Relaxed structures: Rb2Ag2GeS4

In Rb2Ag2GeS4, one Ag atom in 8 (site 1 of 2) was replaced by Na, Ca or Cd. All runs used one cell of 36 atoms, in which the atoms and the lattice relaxed.

Rb2Ag2GeS4 (C2/c), relaxed in r2SCAN:
{"group": "C2/c", "cell": {"a": 7.566, "b": 22.164, "c": 6.383, "beta": 116.08}, "sites": [["Ag", "4e", 0, 0.3192, 0.75], ["Ag", "4e", 0, 0.4631, 0.75], ["Ge", "4e", 0, 0.3779, 0.25], ["Rb", "4e", 0, 0.0609, 0.75], ["Rb", "4e", 0, 0.1915, 0.25], ["S", "8f", 0.1972, 0.3199, 0.1593], ["S", "8f", 0.2024, 0.4351, 0.5478]]}

Na substituting for Ag (site 1 of 2) in Rb2Ag2GeS4 (C2/c), 1 in 8, relaxed in r2SCAN:
36
Lattice="7.5353 0 0.0056 2.0485 0 11.5612 -3.7676 -11.1292 -0.0028" pbc="T T T"
S 5.055 -1.651 0.359
S 1.076 -7.119 0.906
Rb 3.082 -9.84 1.447
Ge -0.686 -8.359 1.444
Rb -0.686 -4.329 1.444
Na 3.082 -3.514 1.447
Ag 3.082 -0.508 1.447
S 5.087 -7.119 1.988
S 1.108 -1.651 2.536
S 0.023 -9.648 3.145
S 3.534 -4.083 3.965
Ag 5.45 -7.084 4.34
Rb 5.523 -1.39 4.349
Ag -2.002 -10.3 4.398
Rb 1.714 -6.868 4.383
Ge 1.796 -2.793 4.357
S 0.001 -4.016 4.882
S 3.392 -9.689 5.509
S 2.405 -1.374 5.992
S 5.844 -7.154 6.681
Rb 0.338 -9.789 7.225
Ge 4.106 -8.44 7.228
Rb 4.106 -4.258 7.228
Ag 0.338 -4.053 7.225
Ag 7.874 -0.898 7.231
S 2.368 -7.154 7.774
S 5.807 -1.374 8.463
S 4.82 -9.689 8.947
S 0.676 -4.016 9.568
Ag 2.679 -10.3 10.052
Ag 2.762 -7.084 10.116
Rb 6.498 -6.868 10.073
Ge 6.416 -2.793 10.099
Rb 2.689 -1.39 10.106
S 4.678 -4.083 10.49
S 0.654 -9.648 11.305

Na substituting for Ag (site 1 of 2) in Rb2Ag2GeS4 (C2/c), 1 in 8, relaxed in PBEsol:
36
Lattice="7.4356 0 0.0178 2.0404 0 11.4606 -3.7178 -10.9605 -0.0089" pbc="T T T"
S 4.995 -1.607 0.373
S 1.093 -6.979 0.884
Rb 3.043 -9.682 1.439
Ge -0.674 -8.219 1.43
Rb -0.674 -4.255 1.43
Na 3.043 -3.507 1.439
Ag 3.043 -0.48 1.439
S 4.994 -6.979 1.995
S 1.092 -1.607 2.505
S 0.037 -9.516 3.13
S 3.524 -4.051 3.951
Ag 5.379 -6.996 4.313
Ge 1.78 -2.756 4.328
Rb 5.453 -1.374 4.322
Ag -1.952 -10.18 4.358
Rb 1.69 -6.765 4.362
S -0.023 -3.974 4.85
S 3.358 -9.562 5.442
S 2.388 -1.326 5.963
S 5.805 -7.023 6.621
Rb 0.346 -9.632 7.161
Ge 4.064 -8.31 7.17
Rb 4.064 -4.194 7.17
Ag 0.346 -3.96 7.161
Ag 7.781 -0.83 7.178
S 2.322 -7.023 7.718
S 5.739 -1.326 8.377
S 4.769 -9.562 8.897
S 0.714 -3.974 9.471
Ag 2.643 -10.18 9.963
Ag 2.748 -6.996 10.027
Rb 6.437 -6.765 9.977
Ge 6.347 -2.756 10.011
Rb 2.674 -1.374 10.017
S 4.603 -4.051 10.389
S 0.654 -9.516 11.191

Ca substituting for Ag (site 1 of 2) in Rb2Ag2GeS4 (C2/c), 1 in 8, relaxed in r2SCAN:
36
Lattice="7.7076 0 -0.0147 2.0652 0 11.5346 -3.8538 -10.9165 0.0073" pbc="T T T"
S 4.983 -1.962 0.59
S 1.422 -6.728 1.047
Rb 3.148 -9.536 1.436
Ge -0.705 -7.961 1.444
Rb -0.705 -4.32 1.444
Ca 3.148 -4.226 1.436
Ag 3.148 -0.403 1.436
S 4.874 -6.728 1.825
S 1.314 -1.962 2.283
S -0.053 -9.458 3.179
S 3.51 -4.139 4.101
Ag 5.298 -6.802 4.184
Rb 5.513 -1.37 4.21
Ge 1.775 -2.777 4.317
Ag -2.102 -9.852 4.414
Rb 1.508 -6.818 4.553
S -0.075 -3.895 4.872
S 3.414 -9.52 5.503
S 2.365 -1.29 5.879
S 5.889 -7.01 6.516
Rb 0.327 -9.636 7.211
Ge 4.181 -8.268 7.204
Rb 4.181 -4.119 7.204
Ag 0.327 -3.906 7.211
Ag 8.035 -0.879 7.196
S 2.473 -7.01 7.891
S 5.997 -1.29 8.529
S 4.949 -9.52 8.904
S 0.729 -3.895 9.55
Rb 6.854 -6.818 9.854
Ag 2.756 -9.852 10.008
Ge 6.587 -2.777 10.09
Ag 3.064 -6.802 10.223
Rb 2.849 -1.37 10.198
S 4.852 -4.139 10.306
S 0.707 -9.458 11.243

Ca substituting for Ag (site 1 of 2) in Rb2Ag2GeS4 (C2/c), 1 in 8, relaxed in PBEsol:
36
Lattice="7.5874 0 -0.0017 2.0522 0 11.4352 -3.7937 -10.7663 0.0008" pbc="T T T"
S 4.92 -1.917 0.601
S 1.414 -6.631 1.024
Rb 3.102 -9.42 1.429
Ge -0.692 -7.858 1.43
Rb -0.692 -4.261 1.43
Ca 3.102 -4.085 1.429
Ag 3.102 -0.393 1.429
S 4.79 -6.631 1.834
S 1.284 -1.917 2.257
S -0.016 -9.363 3.158
S 3.506 -4.104 4.067
Ag 5.243 -6.72 4.157
Rb 5.447 -1.362 4.208
Ge 1.761 -2.743 4.292
Ag -2.03 -9.731 4.388
Rb 1.517 -6.726 4.49
S -0.087 -3.875 4.84
S 3.376 -9.404 5.436
S 2.345 -1.243 5.853
S 5.839 -6.886 6.458
Rb 0.334 -9.483 7.147
Ge 4.128 -8.148 7.146
Rb 4.128 -4.07 7.146
Ag 0.334 -3.839 7.147
Ag 7.922 -0.826 7.146
S 2.417 -6.886 7.835
S 5.911 -1.243 8.439
S 4.88 -9.404 8.857
S 0.755 -3.875 9.454
Rb 6.739 -6.726 9.803
Ag 2.698 -9.731 9.907
Ge 6.495 -2.743 10
Ag 3.013 -6.72 10.136
Rb 2.808 -1.362 10.085
S 4.75 -4.104 10.226
S 0.684 -9.363 11.136

Cd substituting for Ag (site 1 of 2) in Rb2Ag2GeS4 (C2/c), 1 in 8, relaxed in r2SCAN:
36
Lattice="7.5782 0 0.0591 2.1384 0 11.258 -3.7891 -11.3286 -0.0295" pbc="T T T"
S 5.09 -1.734 0.427
S 1.075 -7.285 0.843
Rb 3.109 -10.05 1.429
Ge -0.68 -8.526 1.4
Rb -0.68 -4.472 1.4
Cd 3.109 -3.308 1.429
Ag 3.109 -0.429 1.429
S 5.144 -7.285 2.016
S 1.128 -1.734 2.432
S 0.064 -9.832 3.081
S 3.533 -4.084 3.734
Rb 1.868 -7.013 4.136
Ag -1.998 -10.422 4.248
Ag 5.646 -7.138 4.332
Ge 1.745 -2.828 4.343
Rb 5.61 -1.449 4.426
S 0.04 -4.131 4.793
S 3.41 -9.89 5.248
S 2.455 -1.459 5.925
S 6.106 -7.108 6.642
Rb 0.389 -9.866 7.029
Ag 0.389 -5.205 7.029
Ge 4.178 -8.484 7.058
Rb 4.178 -4.35 7.058
Ag 7.967 -0.476 7.088
S 2.251 -7.108 7.475
S 5.901 -1.459 8.191
S 4.947 -9.89 8.869
S 0.738 -4.131 9.265
Rb 2.746 -1.449 9.691
Ag 2.777 -10.422 9.81
Ag 2.71 -7.138 9.785
Ge 6.612 -2.828 9.774
Rb 6.489 -7.013 9.98
S 4.824 -4.084 10.382
S 0.715 -9.832 10.977

Cd substituting for Ag (site 1 of 2) in Rb2Ag2GeS4 (C2/c), 1 in 8, relaxed in PBEsol:
36
Lattice="7.4663 0 0.0805 2.1399 0 11.1017 -3.7332 -11.2147 -0.0403" pbc="T T T"
S 5.035 -1.693 0.443
S 1.094 -7.204 0.823
Rb 3.067 -9.942 1.418
Ge -0.666 -8.45 1.378
Rb -0.666 -4.438 1.378
Cd 3.067 -3.247 1.418
Ag 3.067 -0.4 1.418
S 5.04 -7.204 2.013
S 1.099 -1.693 2.393
S 0.085 -9.759 3.064
S 3.507 -4.053 3.696
Rb 1.838 -6.931 4.075
Ag -1.937 -10.422 4.207
Ag 5.564 -7.105 4.292
Ge 1.716 -2.798 4.303
Rb 5.531 -1.429 4.389
S 0.006 -4.11 4.74
S 3.371 -9.777 5.148
S 2.429 -1.416 5.885
S 6.074 -7.016 6.563
Rb 0.404 -9.754 6.928
Ag 0.404 -5.153 6.928
Ge 4.137 -8.383 6.969
Rb 4.137 -4.312 6.969
Ag 7.87 -0.358 7.009
S 2.201 -7.016 7.375
S 5.846 -1.416 8.052
S 4.903 -9.777 8.789
S 0.802 -4.11 9.117
Rb 2.744 -1.429 9.549
Ag 2.746 -10.422 9.65
Ag 2.711 -7.105 9.645
Ge 6.559 -2.798 9.634
Rb 6.437 -6.931 9.863
S 4.768 -4.053 10.241
S 0.723 -9.759 10.793
